Relaxed structures: Rb2ZnNiCl6

One point defect at a time was put into Rb2ZnNiCl6: Cl vacancy; Ni-on-Cl antisite. The perfect cell has 30 atoms. Its lattice was held, and the atoms relaxed.

A neutral Cl vacancy in Rb2ZnNiCl6 (P-3), 30-atom cell, spin-polarized, relaxed in r2SCAN (VASP):
29
Lattice="-3.5007 -6.0634 5.9429 7.0015 0 5.9429 -3.5007 6.0634 5.9429" pbc="T T T"
Zn 0.044 0.001 2.981
Cl 0.073 -1.969 4.454
Cl -1.664 0.91 4.523
Cl 1.692 1.025 4.487
Ni 0.027 -0.018 5.94
Rb 0.035 -4.119 7.268
Cl -3.49 -4.121 7.413
Cl 1.647 -0.938 7.448
Cl 5.333 -0.931 7.41
Rb -3.552 2.02 7.402
Cl -0.022 2.079 7.384
Cl -1.842 5.111 7.376
Cl -1.603 -1.016 7.505
Rb 3.517 1.99 7.539
Zn -0.008 0.254 8.794
Cl 1.805 -5.039 10.431
Rb -3.648 -2.055 10.359
Rb 3.64 -2.072 10.435
Cl 1.637 0.749 10.412
Cl -1.647 0.759 10.421
Cl -5.336 0.93 10.41
Cl 3.429 4.151 10.404
Rb 0.003 4.076 10.472
Ni 3.475 -6.041 11.876
Ni -0.005 0.042 11.958
Cl -1.66 -0.997 13.307
Cl 1.649 -1.016 13.301
Cl 0 2.052 13.452
Zn -0.029 0.045 14.796

A neutral Cl vacancy in Rb2ZnNiCl6 (P-3), 30-atom cell, spin-polarized, relaxed in PBEsol (VASP):
29
Lattice="-3.4605 -5.9937 5.8883 6.921 0 5.8883 -3.4605 5.9937 5.8883" pbc="T T T"
Zn 0.031 0.001 2.948
Cl 0.077 -1.947 4.424
Cl -1.655 0.911 4.482
Cl 1.662 1.017 4.463
Ni 0.023 -0.004 5.879
Rb 0.032 -4.073 7.178
Cl -3.447 -4.067 7.33
Cl 5.259 -0.925 7.34
Rb -3.516 2.017 7.312
Cl -0.017 2.077 7.299
Cl -1.816 5.053 7.301
Cl -1.588 -0.993 7.386
Cl 1.635 -0.93 7.354
Rb 3.487 1.963 7.457
Zn -0.002 0.249 8.682
Cl 1.784 -4.969 10.345
Rb 3.628 -2.063 10.347
Rb -3.636 -2.041 10.264
Cl -1.609 0.681 10.346
Cl 1.609 0.678 10.34
Cl -5.26 0.927 10.312
Cl 3.383 4.1 10.333
Rb 0.003 4.062 10.391
Ni 3.439 -5.971 11.775
Ni 0.001 0.054 11.899
Cl -1.639 -0.985 13.195
Cl 1.63 -1.006 13.191
Cl -0.003 2.042 13.3
Zn -0.033 0.052 14.692
